Tetragonal Pb2Sn2SeTe3 from first principles

The starting structure is that of PbSnTe2 (P4/mmm), with 1/4 of the Te replaced by Se in one ordered arrangement.

Structure relaxed by PBE in the program VASP. Relaxed separately: the machine-learned potential MACE-MPA-0.

Computing times, on virtual CPUs of a shared server
Method | k-points | One run
PBE (VASP) | 8×8×3 | 3.6 min on 2 CPUs
r2SCAN (VASP) | 8×8×3 | 9.5 min on 1 CPU
MACE-MPA-0 | n/a | under 1 s on 1 CPU
One run is the wall time to compute the 8-atom cell from scratch, at fixed geometry with those k-points, plus any analysis of its bands, orbitals and charges, which differs between methods.

A machine-learned potential finds that this structure, once disturbed, distorts and gains at least 12 meV per atom.

The crystal is tetragonal, P4/mmm (No. 123), with a = 4.543 Å, c = 12.787 Å. Its sites are Se 1b (0, 0, 1/2); Sn 1c (1/2, 1/2, 0), 1d (1/2, 1/2, 1/2); Te 1a (0, 0, 0), 2h (1/2, 1/2, 0.2504); Pb 2g (0, 0, 0.2588).

At 0 K, MACE-MPA-0 finds it unstable, with imaginary vibration at the zone centre (down to 87i cm⁻¹).

Formation energy (eV/atom): PBE gives −0.363, MACE-MPA-0 gives −0.379
Volume per atom (Å³): PBE gives 32.99, MACE-MPA-0 gives 32.96
Bulk modulus (GPa): MACE-MPA-0 gives 39

It has no band gap in PBE.